Crystal record: Rb2NaLuF6 (I4/m)

The starting structure is a calculated one, made by putting other elements into a structure from the Materials Project or the Crystallography Open Database and relaxing it with the learned potential PET-OMat.

We optimised the atoms and lattice with plane-wave r2SCAN in our DFT code, keeping the symmetry. We then ran the hybrid HSE06 (VASP) on the result. For comparison we relaxed it with PBEsol (our DFT code).

Computing times, on virtual CPUs of a shared Intel Xeon server
Method | k-points | One run
r2SCAN (our DFT code) | 6×6×6 | 2.7 min on 1 CPU
PBEsol (our DFT code) | 6×6×6 | 1.7 min on 1 CPU
r2SCAN+SOC (our DFT code) | 6×6×6 | 2.6 min on 2 CPUs
DD-RSH-CAM (our DFT code) | 3×3×3 | 2.5 min on 1 CPU
HSE06 (VASP) | 3×3×3 | not given
HSE06+BSE (VASP) | 4×4×4 | not given
One run is the wall time to compute the 10-atom cell from scratch, at fixed geometry with those k-points, plus any analysis of its bands, orbitals and charges, which differs between methods. One run of DD-RSH-CAM (our DFT code) leaves out the run for its permittivity. The time of a method with +BSE in its name includes its semilocal bands and screening, but not the run whose gap it borrows.

{"space_group": "I4/m (No. 87)", "abc_angstrom": [6.188, 6.188, 8.769], "angles": [90, 90, 90], "sites": [["F", "4e", 0, 0, 0.2579], ["F", "8h", 0.2434, 0.2722, 0], ["Na", "2a", 0, 0, 0], ["Rb", "4d", 0, 0.5, 0.25], ["Lu", "2b", 0, 0, 0.5]]}

Na has 6 F at 2.26 Å; Lu has 6 F at 2.12 Å.

At 0 K, r2SCAN finds no imaginary vibration at the zone centre, though the machine-learned potential SevenNet-l3i5 finds a vibration that is very soft or unstable.

Property | Method and value
Band gap (eV) | r2SCAN gives 6.47, HSE06 gives 8.67, PBEsol gives 5.73
Formation energy (eV/atom) | r2SCAN gives −3.580, PBEsol gives −3.305
Volume per atom (Å³) | r2SCAN gives 16.79, PBEsol gives 16.87
Mean static permittivity | r2SCAN gives 8.8, PBEsol gives 9.7
Bulk modulus (GPa) | PBEsol gives 38
Harmonic-mean electron mass (m_e) | r2SCAN gives 0.499, PBEsol gives 0.494

In r2SCAN the gap is direct; the valence edge is mainly Lu f and F p. The hybrid DD-RSH-CAM in our DFT code disagrees on the band gap, giving 13.27 eV.